Relaxed structures: SnSSe

In SnSSe, one S atom in 9 was replaced by Cl or As. All runs used one cell of 27 atoms, in which the atoms and the lattice relaxed.

Cl substituting for S in SnSSe (P3m1), 1 in 9, relaxed in PBE+D3(BJ) (VASP):
{"group": "R3m", "cell": {"a": 11.316, "c": 17.693}, "sites": [["Cl", "3a", 0, 0, 0.2448], ["S", "3a", 0, 0, 0.579], ["S", "3a", 0, 0, 0.9143], ["S", "18c", 0.0016, 0.3336, 0.9139], ["Se", "9b", 0.1083, 0.2167, 0.0911], ["Se", "9b", 0.1106, 0.2212, 0.4201], ["Se", "9b", 0.111, 0.2219, 0.7542], ["Sn", "9b", 0.2158, 0.4316, 0.0019], ["Sn", "9b", 0.2209, 0.1105, 0.6624], ["Sn", "9b", 0.2221, 0.4442, 0.6633]]}

As substituting for S in SnSSe (P3m1), 1 in 9, relaxed in PBE+D3(BJ) (VASP):
{"group": "R3m", "cell": {"a": 11.379, "c": 16.98}, "sites": [["As", "3a", 0, 0, 0.2261], ["S", "3a", 0, 0, 0.5818], ["S", "3a", 0, 0, 0.9174], ["S", "18c", 0.0014, 0.3419, 0.246], ["Se", "9b", 0.1062, 0.5531, 0.7598], ["Se", "9b", 0.1093, 0.2186, 0.4216], ["Se", "9b", 0.1106, 0.2212, 0.761], ["Sn", "9b", 0.2213, 0.1107, 0.3229], ["Sn", "9b", 0.2217, 0.4434, 0.6677], ["Sn", "9b", 0.2219, 0.1109, 0.6665]]}
